Relaxed structures: Li9Ge4

In Li9Ge4, every Ge atom was replaced by Si, Sn or Pb. Each began in the structure of Li9Ge4, and the atoms and the lattice relaxed within its symmetry.

Li9Si4 (P63/mmc), held on the lattice of Li9Ge4, relaxed in PBE (GPAW):
{"group": "P6_3/mmc", "cell": {"a": 4.475, "c": 23.793}, "sites": [["Li", "2d", "1/3", "2/3", 0.75], ["Li", "4e", 0, 0, 0.1754], ["Li", "4f", "1/3", "2/3", 0.0941], ["Li", "4f", "1/3", "2/3", 0.5165], ["Li", "4f", "1/3", "2/3", 0.632], ["Si", "4e", 0, 0, 0.0512], ["Si", "4f", "1/3", "2/3", 0.2016]]}
